Crystal record: MgZn4SeTe4 (Imm2)

The starting structure is that of ZnTe (F-43m), with 1/5 of the Te replaced by Se and 1/5 of the Zn replaced by Mg in one ordered arrangement.

PBE: plane-wave DFT (VASP), gave the structure
PET-OMat-S: machine-learned potential, relaxed for itself

Computing times, on virtual CPUs of a shared server
Method | k-points | One run
PBE (VASP) | 5×5×5 | 4.8 min on 1 CPU
PET-OMat-S | n/a | under 1 s on 1 CPU
One run is the wall time to compute the 10-atom cell from scratch, at fixed geometry with those k-points, plus any analysis of its bands, orbitals and charges, which differs between methods.

Spin-orbit coupling is left out of the properties listed below, though the crystal holds Te.

The crystal is orthorhombic (Imm2). Its primitive cell in POSCAR format:
MgZn4SeTe4
1.0
0 -4.3539 0
-4.3561 0 0
2.178 -2.1769 -15.4013
Mg Zn Se Te
1 4 1 4
Direct
0.703 0.297 0.594
0.0963 0.9037 0.8075
0.3093 0.6907 0.3815
0.8956 0.1044 0.2087
0.4957 0.5043 0.0085
0.8525 0.6475 0.295
0.6466 0.8534 0.7067
0.2593 0.2407 0.4815
0.4456 0.0544 0.1087
0.046 0.454 0.908

Mg has 4 Te at 2.78 to 2.79 Å.

At 0 K, PBE finds no imaginary vibration at the zone centre.

Property | PBE | PET-OMat-S
Band gap (eV) | 1.16 | n/a
Formation energy (eV/atom) | −0.571 | −0.584
Volume per atom (Å³) | 29.21 | 29.25
Bulk modulus (GPa) | 43 | 42
Harmonic-mean electron mass (m_e) | 0.099 | n/a
Harmonic-mean hole mass (m_e) | 0.23 | n/a
Shear modulus (GPa) | 20 | 20
Highest TO phonon at Γ (cm⁻¹) | 291 | 292

In PBE the gap is direct; the valence edge is mainly Te p; the conduction edge is mainly Zn s and Te s.